Relaxed structures: CaMg2Cu2

Films of CaMg2Cu2 were cut with (001) or (010) faces. Each has the bulk's composition, and bare surfaces. Indices refer to the conventional cell of the ordered crystal (C2/m). The in-plane lattice was held at the bulk's, and all atoms relaxed.

CaMg2Cu2 (C2/m), relaxed in r2SCAN+D3(BJ):
{"group": "C2/m", "cell": {"a": 10.302, "b": 4.024, "c": 5.172, "beta": 104.95}, "sites": [["Ca", "2a", 0, 0, 0], ["Cu", "4i", 0.2271, 0.5, 0.11], ["Mg", "4i", 0.1549, 0.5, 0.5758]]}

The (001) surface of CaMg2Cu2 (C2/m), 10.0 Å film, relaxed in r2SCAN:
10
Lattice="5.5833 0.0032 0 -1.4779 3.7808 0 0 0 22.2695" pbc="T T F"
Mg 4.012 1.568 6.563
Cu 2.66 3.219 8.056
Ca 1.273 0.498 8.652
Cu 4.044 1.581 9.174
Mg 2.515 3.162 10.732
Mg -0.286 2.068 11.538
Cu 3.769 3.652 13.095
Ca 2.434 0.951 13.617
Cu -0.431 2.011 14.214
Mg 3.8 3.665 15.706

The (001) surface of CaMg2Cu2 (C2/m), 10.0 Å film, relaxed in PBEsol:
10
Lattice="5.5348 0.0007 0 -1.4667 3.7523 0 0 0 22.2695" pbc="T T F"
Mg 4.005 1.565 6.576
Cu 2.614 3.185 8.069
Ca 1.259 0.492 8.655
Cu 4.015 1.569 9.188
Mg 2.48 3.132 10.738
Mg -0.273 2.056 11.532
Cu 3.727 3.62 13.082
Ca 2.415 0.944 13.614
Cu -0.407 2.004 14.201
Mg 3.738 3.624 15.693

The (001) surface of CaMg2Cu2 (C2/m), 10.0 Å film, relaxed in r2SCAN+D3(BJ):
10
Lattice="5.5295 0.0012 0 -1.465 3.7478 0 0 0 22.2695" pbc="T T F"
Mg 3.979 1.555 6.569
Cu 2.619 3.184 8.062
Ca 1.258 0.492 8.666
Cu 4.006 1.566 9.187
Mg 2.484 3.131 10.737
Mg -0.278 2.052 11.532
Cu 3.729 3.618 13.082
Ca 2.413 0.943 13.604
Cu -0.413 1.999 14.207
Mg 3.756 3.628 15.7

The (010) surface of CaMg2Cu2 (C2/m), 8.1 Å film, relaxed in r2SCAN:
20
Lattice="10.3821 0.018 0 -1.2966 5.0484 0 0 0 19.0446" pbc="T T F"
Mg 8.204 2.169 6.537
Mg 0.881 2.898 6.537
Cu 2.227 0.534 6.58
Cu 6.859 4.533 6.58
Ca 4.543 2.533 6.659
Ca 0 0 8.466
Cu 2.362 1.945 8.512
Cu 6.723 3.121 8.512
Mg 6.673 0.411 8.571
Mg 2.413 4.656 8.571
Cu 2.181 0.588 10.532
Mg 8.252 2.141 10.473
Mg 0.833 2.926 10.473
Cu 6.905 4.478 10.532
Ca 4.543 2.533 10.579
Ca 0 0 12.386
Mg 6.721 0.383 12.507
Cu 2.316 1.999 12.464
Cu 6.769 3.067 12.464
Mg 2.365 4.684 12.507

The (010) surface of CaMg2Cu2 (C2/m), 8.1 Å film, relaxed in PBEsol:
20
Lattice="10.3005 -0.0002 0 -1.2952 5.0212 0 0 0 19.0446" pbc="T T F"
Mg 8.139 2.145 6.545
Mg 0.866 2.876 6.545
Cu 2.202 0.524 6.59
Cu 6.803 4.497 6.59
Ca 4.503 2.51 6.679
Ca 0 0 8.473
Cu 2.347 1.935 8.518
Cu 6.658 3.086 8.518
Mg 6.611 0.393 8.577
Mg 2.394 4.628 8.577
Cu 2.155 0.576 10.526
Mg 8.192 2.117 10.467
Mg 0.814 2.904 10.467
Cu 6.85 4.445 10.526
Ca 4.503 2.51 10.571
Ca 0 0 12.365
Mg 6.664 0.365 12.5
Cu 2.3 1.986 12.454
Cu 6.705 3.035 12.454
Mg 2.341 4.656 12.5

The (010) surface of CaMg2Cu2 (C2/m), 8.1 Å film, relaxed in r2SCAN+D3(BJ):
20
Lattice="10.2641 0.0254 0 -1.2782 5.0105 0 0 0 19.0446" pbc="T T F"
Mg 8.114 2.16 6.527
Mg 0.872 2.875 6.527
Cu 2.201 0.527 6.575
Ca 4.493 2.518 6.637
Cu 6.785 4.509 6.575
Ca 0 0 8.473
Cu 2.337 1.934 8.512
Cu 6.649 3.102 8.512
Mg 6.595 0.414 8.569
Mg 2.391 4.621 8.569
Cu 2.156 0.584 10.533
Mg 8.163 2.129 10.476
Mg 0.823 2.907 10.476
Cu 6.829 4.452 10.533
Ca 4.493 2.518 10.571
Ca 0 0 12.407
Mg 6.643 0.383 12.518
Cu 2.292 1.991 12.47
Cu 6.694 3.045 12.47
Mg 2.343 4.653 12.518
